Relaxed structures: PtCuAl4

In PtCuAl4, one Al atom in 16 was replaced by Fe, Ga or Cd. All runs used one cell of 24 atoms, in which the atoms and the lattice relaxed.

Fe substituting for Al in PtCuAl4 (I422), 1 in 16, spin-polarized, relaxed in PBE (VASP):
24
Lattice="0.0459 6.0951 4.9702 6.1201 0.071 -5 -6.0951 -0.0459 -4.9702" pbc="T T T"
Al 2.045 1.085 -6.362
Al -0.879 2.107 -6.288
Cu 0.014 0.027 -4.982
Pt -2.932 3.096 -5.002
Cu 0.055 6.083 -4.989
Al 4.028 0.997 -3.765
Al -2.114 0.965 -3.746
Al 1.058 2.044 -3.746
Fe -5.14 2.076 -3.731
Al -0.859 3.961 -3.746
Al 2.137 5.216 -3.746
Cu -2.981 3.047 -2.504
Cu 3.075 3.088 -2.511
Pt 0.006 6.033 -2.491
Al -5.088 3.927 -1.305
Al 4.028 5.238 -1.296
Al -0.896 2.07 -1.188
Al 0.995 3.981 -1.205
Al -2.09 5.169 -1.226
Al 2.017 1.057 -1.13
Pt -3 3.05 0
Al -0.852 3.929 1.239
Al 2.151 5.169 1.243
Pt 0.027 6.076 2.478

Ga substituting for Al in PtCuAl4 (I422), 1 in 16, relaxed in PBE (VASP):
24
Lattice="-0.0135 6.1137 4.9714 6.163 0.0358 -5.0303 -6.1137 0.0135 -4.9714" pbc="T T T"
Al 2.14 0.989 -6.278
Al -0.92 2.135 -6.226
Cu 0.036 6.162 -5.023
Al -2.091 0.973 -3.761
Al 4.04 0.976 -3.789
Al 0.997 2.115 -3.765
Al -0.916 4.028 -3.765
Al 2.139 5.203 -3.77
Ga -5.225 2.187 -3.736
Cu -3.05 3.075 -2.508
Cu 3.099 3.076 -2.535
Pt 0.005 6.134 -2.523
Al 2.123 0.971 -1.252
Al -0.952 2.117 -1.269
Al 0.976 4.031 -1.305
Al -2.09 5.175 -1.262
Al 4.05 5.188 -1.297
Al -5.168 4.028 -1.231
Pt -3.059 3.061 -0.006
Pt 3.091 3.093 -0.036
Cu 0.022 6.126 -0.024
Al -0.969 4.031 1.236
Al 2.122 5.186 1.23
Pt 0.002 6.122 2.477
